Relaxed structures: Ni5AuSn6

Biaxial strain was applied to Ni5AuSn6 in the (0001) plane. Positive strain is tensile. The atoms and the rest of the lattice relaxed, so that the only stress is the imposed one.

Ni5AuSn6 (R-3), -0.75% biaxial strain in the (0001) plane, relaxed in r2SCAN:
{"group": "R-3", "cell": {"a": 6.913, "c": 15.434}, "sites": [["Au", "3b", 0, 0, 0.5], ["Ni", "3a", 0, 0, 0], ["Ni", "6c", 0, 0, 0.1668], ["Ni", "6c", 0, 0, 0.3326], ["Sn", "18f", 0.0007, 0.3515, 0.4131]]}

Ni5AuSn6 (R-3), -0.75% biaxial strain in the (0001) plane, relaxed in PBEsol:
{"group": "R-3", "cell": {"a": 6.881, "c": 15.347}, "sites": [["Au", "3b", 0, 0, 0.5], ["Ni", "3a", 0, 0, 0], ["Ni", "6c", 0, 0, 0.1668], ["Ni", "6c", 0, 0, 0.3327], ["Sn", "18f", 0.0008, 0.3511, 0.4132]]}

Ni5AuSn6 (R-3), -0.75% biaxial strain in the (0001) plane, relaxed in HSE06:
{"group": "R-3", "cell": {"a": 6.867, "c": 15.563}, "sites": [["Au", "3b", 0, 0, 0.5], ["Ni", "3a", 0, 0, 0], ["Ni", "6c", 0, 0, 0.167], ["Ni", "6c", 0, 0, 0.3335], ["Sn", "18f", 0.001, 0.3526, 0.4132]]}

Ni5AuSn6 (R-3), -1.5% biaxial strain in the (0001) plane, relaxed in r2SCAN:
{"group": "R-3", "cell": {"a": 6.86, "c": 15.552}, "sites": [["Au", "3b", 0, 0, 0.5], ["Ni", "3a", 0, 0, 0], ["Ni", "6c", 0, 0, 0.1669], ["Ni", "6c", 0, 0, 0.3332], ["Sn", "18f", 0.0009, 0.3518, 0.413]]}

Ni5AuSn6 (R-3), -1.5% biaxial strain in the (0001) plane, relaxed in PBEsol:
{"group": "R-3", "cell": {"a": 6.829, "c": 15.469}, "sites": [["Au", "3b", 0, 0, 0.5], ["Ni", "3a", 0, 0, 0], ["Ni", "6c", 0, 0, 0.1668], ["Ni", "6c", 0, 0, 0.3333], ["Sn", "18f", 0.001, 0.3514, 0.4132]]}

Ni5AuSn6 (R-3), -1.5% biaxial strain in the (0001) plane, relaxed in HSE06:
{"group": "R-3", "cell": {"a": 6.815, "c": 15.737}, "sites": [["Au", "3b", 0, 0, 0.5], ["Ni", "3a", 0, 0, 0], ["Ni", "6c", 0, 0, 0.1672], ["Ni", "6c", 0, 0, 0.3344], ["Sn", "18f", 0.0012, 0.3531, 0.4131]]}

Ni5AuSn6 (R-3), -2.25% biaxial strain in the (0001) plane, relaxed in r2SCAN:
{"group": "R-3", "cell": {"a": 6.808, "c": 15.691}, "sites": [["Au", "3b", 0, 0, 0.5], ["Ni", "3a", 0, 0, 0], ["Ni", "6c", 0, 0, 0.1669], ["Ni", "6c", 0, 0, 0.3339], ["Sn", "18f", 0.0011, 0.3521, 0.413]]}

Ni5AuSn6 (R-3), -2.25% biaxial strain in the (0001) plane, relaxed in PBEsol:
{"group": "R-3", "cell": {"a": 6.777, "c": 15.61}, "sites": [["Au", "3b", 0, 0, 0.5], ["Ni", "3a", 0, 0, 0], ["Ni", "6c", 0, 0, 0.1669], ["Ni", "6c", 0, 0, 0.334], ["Sn", "18f", 0.0012, 0.3518, 0.4131]]}

Ni5AuSn6 (R-3), -2.25% biaxial strain in the (0001) plane, relaxed in HSE06:
{"group": "R-3", "cell": {"a": 6.763, "c": 16.011}, "sites": [["Au", "3b", 0, 0, 0.5], ["Ni", "3a", 0, 0, 0], ["Ni", "6c", 0, 0, 0.1672], ["Ni", "6c", 0, 0, 0.3355], ["Sn", "18f", 0.0016, 0.3543, 0.413]]}

Ni5AuSn6 (R-3), -2.25% biaxial strain in the (0001) plane, other dimensions held, relaxed in r2SCAN:
{"group": "R-3", "cell": {"a": 6.808, "c": 15.329}, "sites": [["Au", "3b", 0, 0, 0.5], ["Ni", "3a", 0, 0, 0], ["Ni", "6c", 0, 0, 0.1668], ["Ni", "6c", 0, 0, 0.3331], ["Sn", "18f", 0.0008, 0.3514, 0.4131]]}

Ni5AuSn6 (R-3), -2.25% biaxial strain in the (0001) plane, other dimensions held, relaxed in PBEsol:
{"group": "R-3", "cell": {"a": 6.777, "c": 15.24}, "sites": [["Au", "3b", 0, 0, 0.5], ["Ni", "3a", 0, 0, 0], ["Ni", "6c", 0, 0, 0.1668], ["Ni", "6c", 0, 0, 0.3332], ["Sn", "18f", 0.0009, 0.3511, 0.4132]]}

Ni5AuSn6 (R-3), -2.25% biaxial strain in the (0001) plane, other dimensions held, relaxed in HSE06:
{"group": "R-3", "cell": {"a": 6.763, "c": 15.435}, "sites": [["Au", "3b", 0, 0, 0.5], ["Ni", "3a", 0, 0, 0], ["Ni", "6c", 0, 0, 0.167], ["Ni", "6c", 0, 0, 0.3339], ["Sn", "18f", 0.0011, 0.3525, 0.4131]]}
